Relaxed structures: NaCuO

Biaxial strain was applied to NaCuO in the (100) plane. Positive strain is tensile. The atoms and the rest of the lattice relaxed, so that the only stress is the imposed one.

NaCuO (I4/mmm), relaxed in PBE (VASP):
{"group": "I4/mmm", "cell": {"a": 8.903, "c": 4.746}, "sites": [["Cu", "8h", 0.1482, 0.1482, 0.5], ["Na", "8i", 0, 0.3262, 0], ["O", "8j", 0, 0.294, 0.5]]}

NaCuO (I4/mmm), -1.5% biaxial strain in the (100) plane, relaxed in PBE (VASP):
{"group": "Immm", "cell": {"a": 4.675, "b": 8.769, "c": 9.006}, "sites": [["Cu", "8l", 0, 0.3515, 0.3516], ["Na", "4g", 0, 0.3254, 0], ["Na", "4i", 0, 0, 0.3271], ["O", "4h", 0, 0.206, 0.5], ["O", "4j", 0, 0.5, 0.2057]]}

NaCuO (I4/mmm), -3% biaxial strain in the (100) plane, relaxed in PBE (VASP):
{"group": "Immm", "cell": {"a": 4.604, "b": 8.636, "c": 9.116}, "sites": [["Cu", "8l", 0, 0.3511, 0.3512], ["Na", "4g", 0, 0.3246, 0], ["Na", "4i", 0, 0, 0.3281], ["O", "4h", 0, 0.2062, 0.5], ["O", "4j", 0, 0.5, 0.2054]]}

NaCuO (I4/mmm), -4.5% biaxial strain in the (100) plane, relaxed in PBE (VASP):
{"group": "Immm", "cell": {"a": 4.533, "b": 8.502, "c": 9.237}, "sites": [["Cu", "8l", 0, 0.3508, 0.3508], ["Na", "4g", 0, 0.3239, 0], ["Na", "4i", 0, 0, 0.3292], ["O", "4h", 0, 0.2066, 0.5], ["O", "4j", 0, 0.5, 0.2053]]}

NaCuO (I4/mmm), -4.5% biaxial strain in the (100) plane, other dimensions held, relaxed in PBE (VASP):
{"group": "Immm", "cell": {"a": 4.533, "b": 8.502, "c": 8.903}, "sites": [["Cu", "8l", 0, 0.3494, 0.3491], ["Na", "4g", 0, 0.3234, 0], ["Na", "4i", 0, 0, 0.3261], ["O", "4h", 0, 0.2028, 0.5], ["O", "4j", 0, 0.5, 0.2015]]}
